Computed properties of HfMoSiC (P-6m2)

HfMoSiC was built from HfMoAlC (P-6m2; itself made from Nb2AlC by substitution) by replacing Al by Si.

How was it computed?
We optimised the atoms and lattice with plane-wave PBEsol, keeping the symmetry. For comparison we relaxed it with the machine-learned potential PET-MAD-S 1.6.

Computing times, on virtual CPUs of a shared Intel Xeon (Granite Rapids) server
Method | k-points | One run
PBEsol | 13×13×3 | 76 s on 1 CPU
r2SCAN | 13×13×3 | 45 s on 1 CPU
PET-MAD-S 1.6 | n/a | under 1 s on 1 CPU
One run is the wall time to compute the 8-atom cell from scratch, at fixed geometry with those k-points, plus any analysis of its bands, orbitals and charges, which differs between methods.

The formation energy's elemental references include diamond-cubic C. The resistivity is only the part that phonons cause in a perfect, ordered crystal, by the Boltzmann equation with harmonic phonons and no thermal expansion. In tests, half of 39 compounds measured 1.2 to 2 times PBEsol's, in part from their defects. A third measured more, carbides often several times as much, and a few somewhat less. Spin-orbit coupling is left out, and can matter with Hf: in tests with Ta, W, Re, Ir and Pt, leaving it out put the resistivity 4 to 36% low. The mean over directions is the inverse of the mean conductivity, and is near a polycrystal's value.

Where are the atoms?
The crystal is hexagonal (P-6m2). Its primitive cell in JSON:
{"lattice_angstrom": [[3.179, 0.0, 0.0], [-1.5895, 2.7531, 0.0], [0.0, 0.0, 12.5294]], "species": ["C", "C", "Si", "Si", "Mo", "Mo", "Hf", "Hf"], "fractional": [[0.0, 0.0, 0.7675], [0.0, 0.0, 0.2325], [0.3333, 0.6667, 0.5], [0.6667, 0.3333, 0.0], [0.3333, 0.6667, 0.8566], [0.3333, 0.6667, 0.1434], [0.6667, 0.3333, 0.3337], [0.6667, 0.3333, 0.6663]]}

What does the calculation predict?
Formation energy (eV/atom): PBEsol gives −0.569, PET-MAD-S 1.6 gives −0.537
Volume per atom (Å³): PBEsol gives 13.71, PET-MAD-S 1.6 gives 14.02
Resistivity from phonons at 300 K (mean over directions), in μΩ cm: PBEsol gives 36.1
Bulk modulus (GPa): PBEsol gives 208, PET-MAD-S 1.6 gives 181

It has no band gap in PBEsol, and the states at the Fermi level are mainly Mo d and Hf d.

What is known of its stability?
At 0 K, PBEsol finds no imaginary vibration in a supercell of 144 atoms, though PET-MAD-S 1.6 finds it unstable, with imaginary vibration in a supercell of 32 atoms (down to 148i cm⁻¹).